Relaxed structures: Se

Shear strain was applied to pure Se between [0001] and [1-100]. The strain is the decrease of the right angle between them, in hundredths of a radian. Only the atoms relaxed in the strained cells.

Se (P3121), +1.12% shear strain between [0001] and [1-100], relaxed in r2SCAN+D3(BJ) (VASP) (doubtful: two programs disagree under rev-vdW-DF2):
{"group": "C2", "cell": {"a": 7.478, "b": 4.317, "c": 5.021, "beta": 90.64}, "sites": [["Se", "2a", 0, 0.2261, 0], ["Se", "4c", 0.1139, 0.8869, 0.668]]}

Se (P3121), +1.12% shear strain between [0001] and [1-100], relaxed in rev-vdW-DF2 (Quantum ESPRESSO) (doubtful: two programs disagree under rev-vdW-DF2):
{"group": "C2", "cell": {"a": 7.256, "b": 4.189, "c": 5.11, "beta": 90.64}, "sites": [["Se", "2a", 0, 0.2366, 0], ["Se", "4c", 0.1193, 0.8817, 0.6679]]}

Se (P3121), +1.12% shear strain between [0001] and [1-100], relaxed in LDA (GPAW) (doubtful: it relaxed to a cell whose proportions differ from the given one's by over 8%):
{"group": "C2", "cell": {"a": 6.797, "b": 3.924, "c": 5.126, "beta": 90.64}, "sites": [["Se", "2a", 0, 0.2563, 0], ["Se", "4c", 0.1296, 0.8718, 0.6678]]}

Se (P3121), +1.12% shear strain between [0001] and [1-100], relaxed in HSE06+D3(BJ) (VASP):
{"group": "C2", "cell": {"a": 7.244, "b": 4.182, "c": 4.969, "beta": 90.64}, "sites": [["Se", "2a", 0, 0.2327, 0], ["Se", "4c", 0.1173, 0.8837, 0.668]]}

Se (P3121), +2.25% shear strain between [0001] and [1-100], relaxed in r2SCAN+D3(BJ) (VASP) (doubtful: two programs disagree under rev-vdW-DF2):
{"group": "C2", "cell": {"a": 7.478, "b": 4.317, "c": 5.021, "beta": 91.29}, "sites": [["Se", "2a", 0, 0.2253, 0], ["Se", "4c", 0.1144, 0.8874, 0.6695]]}

Se (P3121), +2.25% shear strain between [0001] and [1-100], relaxed in rev-vdW-DF2 (Quantum ESPRESSO) (doubtful: two programs disagree under rev-vdW-DF2):
{"group": "C2", "cell": {"a": 7.257, "b": 4.189, "c": 5.11, "beta": 91.29}, "sites": [["Se", "2a", 0, 0.2358, 0], ["Se", "4c", 0.1198, 0.8821, 0.6692]]}

Se (P3121), +2.25% shear strain between [0001] and [1-100], relaxed in LDA (GPAW) (doubtful: it relaxed to a cell whose proportions differ from the given one's by over 8%):
{"group": "C2", "cell": {"a": 6.797, "b": 3.924, "c": 5.126, "beta": 91.29}, "sites": [["Se", "2a", 0, 0.2548, 0], ["Se", "4c", 0.1302, 0.8726, 0.6689]]}

Se (P3121), +2.25% shear strain between [0001] and [1-100], relaxed in HSE06+D3(BJ) (VASP):
{"group": "C2", "cell": {"a": 7.245, "b": 4.182, "c": 4.97, "beta": 91.29}, "sites": [["Se", "2a", 0, 0.2315, 0], ["Se", "4c", 0.1178, 0.8842, 0.6692]]}

Se (P3121), +3.38% shear strain between [0001] and [1-100], relaxed in r2SCAN+D3(BJ) (VASP) (doubtful: two programs disagree under rev-vdW-DF2):
{"group": "C2", "cell": {"a": 7.478, "b": 4.317, "c": 5.022, "beta": 91.94}, "sites": [["Se", "2a", 0, 0.2244, 0], ["Se", "4c", 0.1148, 0.8878, 0.6709]]}

Se (P3121), +3.38% shear strain between [0001] and [1-100], relaxed in rev-vdW-DF2 (Quantum ESPRESSO) (doubtful: two programs disagree under rev-vdW-DF2):
{"group": "C2", "cell": {"a": 7.257, "b": 4.189, "c": 5.111, "beta": 91.94}, "sites": [["Se", "2a", 0, 0.2345, 0], ["Se", "4c", 0.1203, 0.8828, 0.6706]]}

Se (P3121), +3.38% shear strain between [0001] and [1-100], relaxed in LDA (GPAW) (doubtful: it relaxed to a cell whose proportions differ from the given one's by over 8%):
{"group": "C2", "cell": {"a": 6.798, "b": 3.924, "c": 5.127, "beta": 91.94}, "sites": [["Se", "2a", 0, 0.2533, 0], ["Se", "4c", 0.1309, 0.8733, 0.67]]}

Se (P3121), +3.38% shear strain between [0001] and [1-100], relaxed in r2SCAN+rVV10 (VASP):
{"group": "C2", "cell": {"a": 7.454, "b": 4.303, "c": 5.038, "beta": 91.94}, "sites": [["Se", "2a", 0, 0.2255, 0], ["Se", "4c", 0.1154, 0.8872, 0.6708]]}

Se (P3121), +3.38% shear strain between [0001] and [1-100], relaxed in HSE06+D3(BJ) (VASP):
{"group": "C2", "cell": {"a": 7.245, "b": 4.182, "c": 4.97, "beta": 91.94}, "sites": [["Se", "2a", 0, 0.2306, 0], ["Se", "4c", 0.1183, 0.8847, 0.6705]]}
